MnFe2Pt (P-6m2)

MnFe2Pt was derived from MnFe2Co (P-6m2; itself made from MnFe3 by substitution) by replacing Co by Pt.

Structure relaxed by PBE in the program VASP. Relaxed separately: the machine-learned potential MACE-MPA-0 and r2SCAN (VASP).

Computing times, on virtual CPUs of a shared server
Method | k-points | One run
PBE (VASP) | 16×16×4 | 6 min on 2 CPUs
r2SCAN (VASP) | 16×16×4 | 3.3 min on 8 CPUs
MACE-MPA-0 | n/a | under 1 s on 1 CPU
One run is the wall time to compute the 4-atom cell from scratch, at fixed geometry with those k-points, plus any analysis of its bands, orbitals and charges, which differs between methods.

The density of states is a broadened average over interpolated bands, and can be 20% or more from the value at the Fermi level itself. The formation energy's elemental references include antiferromagnetic fcc Mn. The Fermi velocity is from interpolated bands, which at times puts it 10 to 20% too low. The spins were started parallel, and another order may lie lower.

data_MnFe2Pt
_symmetry_space_group_name_H-M 'P-6m2'
_symmetry_Int_Tables_number 187
_cell_length_a 2.632
_cell_length_b 2.632
_cell_length_c 8.37
_cell_angle_alpha 90
_cell_angle_beta 90
_cell_angle_gamma 120
loop_
_atom_site_label
_atom_site_fract_x
_atom_site_fract_y
_atom_site_fract_z
Mn1 0.6667 0.3333 0
Fe1 0.3333 0.6667 0.2342
Pt1 0.6667 0.3333 0.5

Property | Method and value
Formation energy (eV/atom) | MACE-MPA-0 gives 0.050
Spin moment per atom (μB) | r2SCAN gives 2.49
Volume per atom (Å³) | MACE-MPA-0 gives 12.72
Bulk modulus (GPa) | MACE-MPA-0 gives 140
Density of states at E_F (states/eV per atom) | r2SCAN gives 0.93
Mean Fermi velocity (10⁵ m/s) | r2SCAN gives 3.1

At 0 K, MACE-MPA-0 finds no imaginary vibration in a supercell of 64 atoms. In PBE it is unstable against its elements.